Relaxed structures: Pb2ZrO2Se2

A uniaxial stress strained Pb2ZrO2Se2 along [110]. Positive strain is tensile. Indices refer to the conventional cell of the ordered crystal (I4/mmm). The atoms and the rest of the lattice relaxed, so that the only stress is the imposed one.

Pb2ZrO2Se2 (I4/mmm), relaxed in SOGGA (VASP):
{"group": "I4/mmm", "cell": {"a": 4.176, "c": 15.837}, "sites": [["O", "4c", 0, 0.5, 0], ["Pb", "4e", 0, 0, 0.3677], ["Se", "4e", 0, 0, 0.1734], ["Zr", "2a", 0, 0, 0]]}

Pb2ZrO2Se2 (I4/mmm), relaxed in r2SCAN+SOC (our DFT code):
{"group": "I4/mmm", "cell": {"a": 4.204, "c": 16.254}, "sites": [["O", "4c", 0, 0.5, 0], ["Pb", "4e", 0, 0, 0.3663], ["Se", "4e", 0, 0, 0.1712], ["Zr", "2a", 0, 0, 0]]}

Pb2ZrO2Se2 (I4/mmm), +1% uniaxial strain along [110], relaxed in HSE06 (our DFT code):
{"group": "Fmmm", "cell": {"a": 5.92, "b": 5.992, "c": 16.192}, "sites": [["O", "8e", 0.25, 0.25, 0], ["Pb", "8i", 0, 0, 0.3661], ["Se", "8i", 0, 0, 0.1711], ["Zr", "4a", 0, 0, 0]]}

Pb2ZrO2Se2 (I4/mmm), +1% uniaxial strain along [110], relaxed in PBEsol (our DFT code):
{"group": "Fmmm", "cell": {"a": 5.903, "b": 5.977, "c": 15.91}, "sites": [["O", "8e", 0.25, 0.25, 0], ["Pb", "8i", 0, 0, 0.3674], ["Se", "8i", 0, 0, 0.1728], ["Zr", "4a", 0, 0, 0]]}

Pb2ZrO2Se2 (I4/mmm), +1% uniaxial strain along [110], relaxed in r2SCAN (our DFT code):
{"group": "Fmmm", "cell": {"a": 5.942, "b": 6.015, "c": 16.154}, "sites": [["O", "8e", 0.25, 0.25, 0], ["Pb", "8i", 0, 0, 0.3668], ["Se", "8i", 0, 0, 0.1714], ["Zr", "4a", 0, 0, 0]]}

Pb2ZrO2Se2 (I4/mmm), +1% uniaxial strain along [110], relaxed in SOGGA (VASP):
{"group": "Fmmm", "cell": {"a": 5.891, "b": 5.964, "c": 15.802}, "sites": [["O", "8e", 0.25, 0.25, 0], ["Pb", "8i", 0, 0, 0.3679], ["Se", "8i", 0, 0, 0.1734], ["Zr", "4a", 0, 0, 0]]}

Pb2ZrO2Se2 (I4/mmm), +1% uniaxial strain along [110], relaxed in r2SCAN+SOC (our DFT code):
{"group": "Fmmm", "cell": {"a": 5.931, "b": 6.004, "c": 16.212}, "sites": [["O", "8e", 0.25, 0.25, 0], ["Pb", "8i", 0, 0, 0.3664], ["Se", "8i", 0, 0, 0.1713], ["Zr", "4a", 0, 0, 0]]}

Pb2ZrO2Se2 (I4/mmm), +2% uniaxial strain along [110], relaxed in HSE06 (our DFT code):
{"group": "Fmmm", "cell": {"a": 5.908, "b": 6.051, "c": 16.151}, "sites": [["O", "8e", 0.25, 0.25, 0], ["Pb", "8i", 0, 0, 0.3663], ["Se", "8i", 0, 0, 0.1712], ["Zr", "4a", 0, 0, 0]]}

Pb2ZrO2Se2 (I4/mmm), +2% uniaxial strain along [110], relaxed in PBEsol (our DFT code):
{"group": "Fmmm", "cell": {"a": 5.89, "b": 6.036, "c": 15.872}, "sites": [["O", "8e", 0.25, 0.25, 0], ["Pb", "8i", 0, 0, 0.3676], ["Se", "8i", 0, 0, 0.1728], ["Zr", "4a", 0, 0, 0]]}

Pb2ZrO2Se2 (I4/mmm), +2% uniaxial strain along [110], relaxed in r2SCAN (our DFT code):
{"group": "Fmmm", "cell": {"a": 5.93, "b": 6.074, "c": 16.113}, "sites": [["O", "8e", 0.25, 0.25, 0], ["Pb", "8i", 0, 0, 0.367], ["Se", "8i", 0, 0, 0.1714], ["Zr", "4a", 0, 0, 0]]}

Pb2ZrO2Se2 (I4/mmm), +2% uniaxial strain along [110], relaxed in SOGGA (VASP):
{"group": "Fmmm", "cell": {"a": 5.877, "b": 6.023, "c": 15.766}, "sites": [["O", "8e", 0.25, 0.25, 0], ["Pb", "8i", 0, 0, 0.3681], ["Se", "8i", 0, 0, 0.1735], ["Zr", "4a", 0, 0, 0]]}

Pb2ZrO2Se2 (I4/mmm), +2% uniaxial strain along [110], relaxed in r2SCAN+SOC (our DFT code):
{"group": "Fmmm", "cell": {"a": 5.918, "b": 6.064, "c": 16.17}, "sites": [["O", "8e", 0.25, 0.25, 0], ["Pb", "8i", 0, 0, 0.3666], ["Se", "8i", 0, 0, 0.1713], ["Zr", "4a", 0, 0, 0]]}

Pb2ZrO2Se2 (I4/mmm), +3% uniaxial strain along [110], relaxed in HSE06 (our DFT code):
{"group": "Fmmm", "cell": {"a": 5.897, "b": 6.11, "c": 16.11}, "sites": [["O", "8e", 0.25, 0.25, 0], ["Pb", "8i", 0, 0, 0.3665], ["Se", "8i", 0, 0, 0.1712], ["Zr", "4a", 0, 0, 0]]}

Pb2ZrO2Se2 (I4/mmm), +3% uniaxial strain along [110], relaxed in PBEsol (our DFT code):
{"group": "Fmmm", "cell": {"a": 5.877, "b": 6.095, "c": 15.834}, "sites": [["O", "8e", 0.25, 0.25, 0], ["Pb", "8i", 0, 0, 0.3678], ["Se", "8i", 0, 0, 0.1729], ["Zr", "4a", 0, 0, 0]]}

Pb2ZrO2Se2 (I4/mmm), +3% uniaxial strain along [110], relaxed in r2SCAN (our DFT code):
{"group": "Fmmm", "cell": {"a": 5.919, "b": 6.134, "c": 16.072}, "sites": [["O", "8e", 0.25, 0.25, 0], ["Pb", "8i", 0, 0, 0.3672], ["Se", "8i", 0, 0, 0.1715], ["Zr", "4a", 0, 0, 0]]}

Pb2ZrO2Se2 (I4/mmm), +3% uniaxial strain along [110], relaxed in SOGGA (VASP):
{"group": "Fmmm", "cell": {"a": 5.864, "b": 6.082, "c": 15.728}, "sites": [["O", "8e", 0.25, 0.25, 0], ["Pb", "8i", 0, 0, 0.3684], ["Se", "8i", 0, 0, 0.1735], ["Zr", "4a", 0, 0, 0]]}

Pb2ZrO2Se2 (I4/mmm), +3% uniaxial strain along [110], relaxed in r2SCAN+SOC (our DFT code):
{"group": "Fmmm", "cell": {"a": 5.906, "b": 6.123, "c": 16.128}, "sites": [["O", "8e", 0.25, 0.25, 0], ["Pb", "8i", 0, 0, 0.3668], ["Se", "8i", 0, 0, 0.1714], ["Zr", "4a", 0, 0, 0]]}

Pb2ZrO2Se2 (I4/mmm), +3% uniaxial strain along [110], other dimensions held, relaxed in HSE06 (our DFT code):
{"group": "Fmmm", "cell": {"a": 5.932, "b": 6.11, "c": 16.231}, "sites": [["O", "8e", 0.25, 0.25, 0], ["Pb", "8i", 0, 0, 0.3666], ["Se", "8i", 0, 0, 0.1704], ["Zr", "4a", 0, 0, 0]]}

Pb2ZrO2Se2 (I4/mmm), +3% uniaxial strain along [110], other dimensions held, relaxed in PBEsol (our DFT code):
{"group": "Fmmm", "cell": {"a": 5.918, "b": 6.095, "c": 15.946}, "sites": [["O", "8e", 0.25, 0.25, 0], ["Pb", "8i", 0, 0, 0.3677], ["Se", "8i", 0, 0, 0.1722], ["Zr", "4a", 0, 0, 0]]}

Pb2ZrO2Se2 (I4/mmm), +3% uniaxial strain along [110], other dimensions held, relaxed in r2SCAN (our DFT code):
{"group": "Fmmm", "cell": {"a": 5.955, "b": 6.134, "c": 16.195}, "sites": [["O", "8e", 0.25, 0.25, 0], ["Pb", "8i", 0, 0, 0.3673], ["Se", "8i", 0, 0, 0.1707], ["Zr", "4a", 0, 0, 0]]}

Pb2ZrO2Se2 (I4/mmm), +3% uniaxial strain along [110], other dimensions held, relaxed in SOGGA (VASP):
{"group": "Fmmm", "cell": {"a": 5.905, "b": 6.082, "c": 15.838}, "sites": [["O", "8e", 0.25, 0.25, 0], ["Pb", "8i", 0, 0, 0.3682], ["Se", "8i", 0, 0, 0.1729], ["Zr", "4a", 0, 0, 0]]}

Pb2ZrO2Se2 (I4/mmm), +3% uniaxial strain along [110], other dimensions held, relaxed in r2SCAN+SOC (our DFT code):
{"group": "Fmmm", "cell": {"a": 5.945, "b": 6.123, "c": 16.255}, "sites": [["O", "8e", 0.25, 0.25, 0], ["Pb", "8i", 0, 0, 0.3669], ["Se", "8i", 0, 0, 0.1706], ["Zr", "4a", 0, 0, 0]]}
